Relaxed structures: PtTe

In PtTe, one Pt atom in 14 was replaced by Pd or Au. All runs used one cell of 28 atoms, in which the atoms and the lattice relaxed.

PtTe (R-3m), relaxed in PBE+D3(BJ) (VASP):
{"group": "R-3m", "cell": {"a": 3.969, "c": 19.657}, "sites": [["Pt", "6c", 0, 0, 0.3707], ["Te", "6c", 0, 0, 0.1004]]}

Pd substituting for Pt in PtTe (R-3m), 1 in 14, relaxed in PBE+D3(BJ) (VASP):
{"group": "R3", "cell": {"a": 10.503, "c": 19.634}, "sites": [["Pd", "3a", 0, 0, 0.3452], ["Pt", "3a", 0, 0, 0.0848], ["Pt", "9b", 0.0475, 0.8093, 0.7515], ["Pt", "9b", 0.0478, 0.8098, 0.0101], ["Pt", "9b", 0.1417, 0.4275, 0.0851], ["Pt", "9b", 0.1429, 0.4289, 0.3435], ["Te", "3a", 0, 0, 0.6136], ["Te", "3a", 0, 0, 0.8144], ["Te", "9b", 0.0469, 0.8095, 0.4811], ["Te", "9b", 0.0476, 0.8099, 0.2808], ["Te", "9b", 0.1431, 0.4285, 0.6138], ["Te", "9b", 0.1434, 0.4285, 0.8148]]}

Au substituting for Pt in PtTe (R-3m), 1 in 14, relaxed in PBE+D3(BJ) (VASP):
{"group": "R3", "cell": {"a": 10.52, "c": 19.669}, "sites": [["Au", "3a", 0, 0, 0.5141], ["Pt", "3a", 0, 0, 0.7722], ["Pt", "9b", 0.047, 0.2379, 0.1797], ["Pt", "9b", 0.0482, 0.2383, 0.4384], ["Pt", "9b", 0.1427, 0.7133, 0.5132], ["Pt", "9b", 0.1435, 0.7147, 0.7719], ["Te", "3a", 0, 0, 0.0424], ["Te", "3a", 0, 0, 0.2423], ["Te", "9b", 0.0466, 0.2375, 0.9093], ["Te", "9b", 0.0467, 0.2383, 0.7095], ["Te", "9b", 0.1349, 0.7163, 0.2458], ["Te", "9b", 0.1417, 0.7145, 0.0418]]}

Au substituting for Pt in PtTe (R-3m), 1 in 14, relaxed in r2SCAN+rVV10 (VASP):
{"group": "R3", "cell": {"a": 10.523, "c": 20.285}, "sites": [["Au", "3a", 0, 0, 0.3443], ["Pt", "3a", 0, 0, 0.0839], ["Pt", "9b", 0.0468, 0.8094, 0.0113], ["Pt", "9b", 0.0479, 0.81, 0.7511], ["Pt", "9b", 0.1424, 0.4289, 0.3449], ["Pt", "9b", 0.1432, 0.4285, 0.0847], ["Te", "3a", 0, 0, 0.6179], ["Te", "3a", 0, 0, 0.8117], ["Te", "9b", 0.0477, 0.8083, 0.4792], ["Te", "9b", 0.0499, 0.8019, 0.2811], ["Te", "9b", 0.1417, 0.4284, 0.8111], ["Te", "9b", 0.1427, 0.4292, 0.6174]]}
